Relaxed structures: Cd3S2Se

Biaxial strain was applied to Cd3S2Se in the (10-10) plane. Positive strain is tensile. Indices refer to the conventional cell of the ordered crystal (P-3m1). On the cubic axes of the simpler crystal in which S and Se aren't told apart, (10-10) is of the type {211}. The atoms and the rest of the lattice relaxed, so that the only stress is the imposed one.

Cd3S2Se (P-3m1), relaxed in PBEsol (Quantum ESPRESSO):
{"group": "P-3m1", "cell": {"a": 3.875, "c": 9.514}, "sites": [["Cd", "1b", 0, 0, 0.5], ["Cd", "2d", "1/3", "2/3", 0.8242], ["S", "2d", "1/3", "2/3", 0.3379], ["Se", "1a", 0, 0, 0]]}

Cd3S2Se (P-3m1), +0.5% biaxial strain in the (10-10) plane, relaxed in PBEsol (Quantum ESPRESSO):
{"group": "C2/m", "cell": {"a": 6.678, "b": 3.894, "c": 9.562, "beta": 90.07}, "sites": [["Cd", "2c", 0, 0, 0.5], ["Cd", "4i", 0.1663, 0.5, 0.1758], ["S", "4i", 0.1671, 0.5, 0.6621], ["Se", "2a", 0, 0, 0]]}

Cd3S2Se (P-3m1), +1% biaxial strain in the (10-10) plane, relaxed in PBEsol (Quantum ESPRESSO):
{"group": "C2/m", "cell": {"a": 6.645, "b": 3.914, "c": 9.609, "beta": 90.14}, "sites": [["Cd", "2c", 0, 0, 0.5], ["Cd", "4i", 0.1659, 0.5, 0.1759], ["S", "4i", 0.1675, 0.5, 0.6621], ["Se", "2a", 0, 0, 0]]}

Cd3S2Se (P-3m1), +1.5% biaxial strain in the (10-10) plane, relaxed in PBEsol (Quantum ESPRESSO):
{"group": "C2/m", "cell": {"a": 6.614, "b": 3.933, "c": 9.657, "beta": 90.2}, "sites": [["Cd", "2c", 0, 0, 0.5], ["Cd", "4i", 0.1655, 0.5, 0.1759], ["S", "4i", 0.168, 0.5, 0.6622], ["Se", "2a", 0, 0, 0]]}

Cd3S2Se (P-3m1), +1.5% biaxial strain in the (10-10) plane, other dimensions held, relaxed in PBEsol (Quantum ESPRESSO):
{"group": "C2/m", "cell": {"a": 6.711, "b": 3.933, "c": 9.657, "beta": 90.0}, "sites": [["Cd", "2c", 0, 0, 0.5], ["Cd", "4i", 0.1659, 0.5, 0.8243], ["S", "4i", 0.1676, 0.5, 0.3378], ["Se", "2a", 0, 0, 0]]}
